Crystal record: Sr2CoO3 (Immm)

Sr2CoO3 was modelled from Sr2CuO3 (Immm) by replacing Cu by Co.

Method
The geometry is from r2SCAN (our DFT code, 500 eV cutoff) under symmetry constraints. Single-point runs followed with PBEsol+SOC (VASP). Values from PBEsol (our DFT code) follow a separate relaxation.

Computing times, on virtual CPUs of a shared AMD EPYC server
Method | k-points | One run
r2SCAN (our DFT code) | 10×10×10 | 2.6 min on 1 CPU
PBEsol (our DFT code) | 10×10×10 | 78 s on 1 CPU
PBEsol+SOC (VASP) | 10×10×10 | not given
HSE06 (our DFT code) | 10×10×10 | 65 s on 16 CPUs
One run is the wall time to compute the 6-atom cell from scratch, at fixed geometry with those k-points, plus any analysis of its bands, orbitals and charges, which differs between methods.

r2SCAN tends to overstate a metal's moments. r2SCAN often misses the gap of magnetic compounds like this one. The density of states is a broadened average over interpolated bands, and can be 20% or more from the value at the Fermi level itself. Bulk Sr2CoO3 was computed with parallel spins. At its relaxed geometry under PBEsol, the lower of two antiparallel starts ends within 15 meV per magnetic atom, so the true order is left open. That test may not hold for r2SCAN, which finds much larger moments.

Structure
Orthorhombic, Immm (No. 71), with a = 3.559 Å, b = 3.877 Å, c = 12.488 Å
O 2d (0, 1/2, 0), 4i (0, 0, 0.1525)
Co 2a (0, 0, 0)
Sr 4i (0, 0, 0.3544)

Properties
Property | r2SCAN | PBEsol | PBEsol+SOC
Formation energy (eV/atom) | −2.394 | −2.211 | n/a
Spin moment per atom (μB) | 0.27 | 0.20 | 0.27
Volume per atom (Å³) | 14.36 | 13.77 | n/a
Bulk modulus (GPa) | 106 | 108 | n/a
Density of states at E_F (states/eV per atom) | 0.18 | 0.64 | 0.70
Shear modulus (GPa) | 64 | 63 | n/a

It has no band gap in r2SCAN, and the states at the Fermi level are mainly Co d and O p. With 14×14×14 k-points in place of 10×10×10, r2SCAN gives a spin moment per atom of 0.24 μB. The machine-learned potential MACE-MPA-0 disagrees on the shear modulus, giving 44 GPa. PBEsol+DMFT in the program w2dynamics has no result, as its moments came out too far above those with which the cell was relaxed.

Stability
At 0 K, PBEsol finds no imaginary vibration at the zone centre.